Relaxed structures: W2Mo

One point defect at a time was put into W2Mo: Mo vacancy; W-on-Mo antisite; Mo-on-W antisite. The perfect cell has 27 atoms. Its lattice was held, and the atoms relaxed.

A neutral Mo vacancy in W2Mo (P-3m1), 27-atom cell, relaxed in PBEsol:
{"group": "R-3m", "cell": {"a": 13.352, "c": 8.173}, "sites": [["Mo", "6c", 0, 0, 0.3338], ["Mo", "18f", 0, 0.332, 0], ["W", "18h", 0.1098, 0.5549, 0.1099], ["W", "18h", 0.11, 0.22, 0.7782], ["W", "18h", 0.1104, 0.2208, 0.1092]]}

A neutral W-on-Mo antisite in W2Mo (P-3m1), 27-atom cell, relaxed in PBEsol:
{"group": "R-3m", "cell": {"a": 13.352, "c": 8.173}, "sites": [["Mo", "6c", 0, 0, 0.3333], ["Mo", "18f", 0, 0.3335, 0], ["W", "3a", 0, 0, 0], ["W", "18h", 0.1109, 0.5554, 0.7771], ["W", "18h", 0.1111, 0.2222, 0.4438], ["W", "18h", 0.1111, 0.5556, 0.4438]]}

A neutral Mo-on-W antisite in W2Mo (P-3m1), 27-atom cell, relaxed in PBEsol:
{"group": "R3m", "cell": {"a": 13.352, "c": 8.173}, "sites": [["Mo", "3a", 0, 0, 0.7783], ["Mo", "9b", 0.111, 0.2221, 0.8888], ["Mo", "9b", 0.1111, 0.5555, 0.8888], ["Mo", "9b", 0.1111, 0.2222, 0.5555], ["W", "3a", 0, 0, 0.1118], ["W", "3a", 0, 0, 0.4452], ["W", "9b", 0.222, 0.111, 0.666], ["W", "9b", 0.2222, 0.4444, 0.9994], ["W", "9b", 0.2222, 0.1111, 0.9993], ["W", "18c", 0.0001, 0.3334, 0.4452]]}
